Relaxed structures: Zr3NiO

In Zr3NiO, a fraction x of the Ni atoms was replaced by V. Every composition used one cell of 10 atoms with 2 of these sites, and the atoms and the lattice relaxed.

Zr3NiO (Cmcm), relaxed in r2SCAN (VASP):
{"group": "Cmcm", "cell": {"a": 3.335, "b": 10.946, "c": 8.789}, "sites": [["Ni", "4c", 0, 0.2448, 0.25], ["O", "4a", 0, 0, 0], ["Zr", "4c", 0, 0.0658, 0.75], ["Zr", "8f", 0, 0.3649, 0.5597]]}

Zr3NiO (Cmcm), relaxed in PBEsol (VASP):
{"group": "Cmcm", "cell": {"a": 3.314, "b": 10.812, "c": 8.723}, "sites": [["Ni", "4c", 0, 0.2449, 0.25], ["O", "4a", 0, 0, 0], ["Zr", "4c", 0, 0.0649, 0.75], ["Zr", "8f", 0, 0.3652, 0.5587]]}

Zr6VNiO2 (Amm2), spin-polarized, relaxed in PBEsol (VASP):
{"group": "Amm2", "cell": {"a": 8.638, "b": 3.32, "c": 11.191}, "sites": [["Ni", "2a", 0, 0, 0.2532], ["O", "4c", 0.2445, 0, 0.0017], ["V", "2b", 0.5, 0, 0.7382], ["Zr", "2a", 0, 0, 0.9379], ["Zr", "2b", 0.5, 0, 0.0544], ["Zr", "4c", 0.1927, 0, 0.6389], ["Zr", "4c", 0.3095, 0, 0.3676]]}

Zr3VO (Cmcm), spin-polarized, relaxed in PBEsol (VASP):
{"group": "Cmcm", "cell": {"a": 3.273, "b": 11.545, "c": 8.765}, "sites": [["O", "4a", 0, 0, 0], ["V", "4c", 0, 0.2626, 0.25], ["Zr", "4c", 0, 0.0437, 0.75], ["Zr", "8f", 0, 0.3637, 0.5446]]}
